Relaxed structures: AgInClBr

In AgInClBr, every Ag atom was replaced by Cu or Au. Each began in the structure of AgInClBr, and the atoms and the lattice relaxed within its symmetry.

AgInClBr (Amm2), unstable to distortion according to a learned potential, relaxed in rev-vdW-DF2 (Quantum ESPRESSO) (doubtful):
{"group": "Amm2", "cell": {"a": 3.954, "b": 4.074, "c": 13.952}, "sites": [["Ag", "2a", 0, 0, 0.3572], ["Br", "2b", 0.5, 0, 0.8846], ["Cl", "2a", 0, 0, 0.1699], ["In", "2b", 0.5, 0, 0.5882]]}

AuInClBr (Amm2), held on the lattice of AgInClBr, relaxed in rev-vdW-DF2 (Quantum ESPRESSO) (doubtful):
{"group": "Amm2", "cell": {"a": 3.954, "b": 4.07, "c": 13.998}, "sites": [["Au", "2a", 0, 0, 0.3736], ["Br", "2b", 0.5, 0, 0.8724], ["Cl", "2a", 0, 0, 0.1708], ["In", "2b", 0.5, 0, 0.5832]]}
